Relaxed structures: TiWNi4

Films of TiWNi4 with (100) faces were cut to different thicknesses. Each has the bulk's composition, and bare surfaces. Indices refer to the conventional cell of the ordered crystal (C2/m). The in-plane lattice was held at the bulk's, and all atoms relaxed.

TiWNi4 (C2/m), relaxed in PBE (VASP):
{"group": "C2/m", "cell": {"a": 8.562, "b": 2.749, "c": 6.921, "beta": 113.79}, "sites": [["Ni", "4i", 0.166, 0.5, 0.3353], ["Ni", "4i", 0.1701, 0.5, 0.8329], ["Ti", "2c", 0, 0, 0.5], ["W", "2a", 0, 0, 0]]}

The (100) surface of TiWNi4 (C2/m), 3.9 Å film, relaxed in PBE (VASP):
6
Lattice="6.9204 0 0 0 2.7485 0 0 0 15.6649" pbc="T T F"
Ni 0.023 0 6.484
Ni 3.432 0 6.484
W 1.728 1.374 7.832
Ti 5.188 1.374 7.832
Ni 0.023 0 9.181
Ni 3.432 0 9.181

The (100) surface of TiWNi4 (C2/m), 7.8 Å film, relaxed in PBE (VASP):
12
Lattice="6.9204 0 0 0 2.7485 0 0 0 19.5815" pbc="T T F"
Ni 3.472 0 6.588
Ni 6.906 0 6.563
W 1.721 1.374 7.836
Ti 5.196 1.374 7.836
Ni 3.465 0 9.187
Ni 6.907 0 9.179
Ni 1.718 1.374 10.394
Ni 5.196 1.374 10.402
W 3.462 0 11.746
Ti 6.908 0 11.746
Ni 1.711 1.374 12.994
Ni 5.197 1.374 13.018

The (100) surface of TiWNi4 (C2/m), 11.7 Å film, relaxed in PBE (VASP):
18
Lattice="6.9204 0 0 0 2.7485 0 0 0 23.4981" pbc="T T F"
Ni 3.476 0 6.59
Ni 6.902 0 6.559
W 1.718 1.374 7.834
Ti 5.2 1.374 7.841
Ni 3.473 0 9.176
Ni 6.903 0 9.174
Ni 1.721 1.374 10.404
Ni 5.197 1.374 10.447
W 3.455 0 11.749
Ti 6.916 0 11.749
Ni 1.714 1.374 13.051
Ni 5.19 1.374 13.094
Ni 0.008 0 14.324
Ni 3.437 0 14.322
Ti 1.711 1.374 15.657
W 5.193 1.374 15.664
Ni 0.009 0 16.939
Ni 3.434 0 16.908

The (100) surface of TiWNi4 (C2/m), 15.7 Å film, relaxed in PBE (VASP):
24
Lattice="6.9204 0 0 0 2.7485 0 0 0 27.4146" pbc="T T F"
Ni 3.475 0 6.585
Ni 6.9 0 6.558
W 1.717 1.374 7.831
Ti 5.197 1.374 7.839
Ni 3.472 0 9.173
Ni 6.901 0 9.17
Ni 1.718 1.374 10.399
Ni 5.196 1.374 10.442
W 3.454 0 11.749
Ti 6.915 0 11.751
Ni 1.707 1.374 13.045
Ni 5.2 1.374 13.08
Ni 3.439 0 14.335
Ni 0.011 0 14.37
Ti 1.723 1.374 15.664
W 5.184 1.374 15.666
Ni -0.001 0 17.015
Ni 3.443 0 16.973
Ni 1.737 1.374 18.245
Ni 5.166 1.374 18.241
W 0 0 19.584
Ti 3.442 0 19.576
Ni 5.163 1.374 20.83
Ni 1.738 1.374 20.857
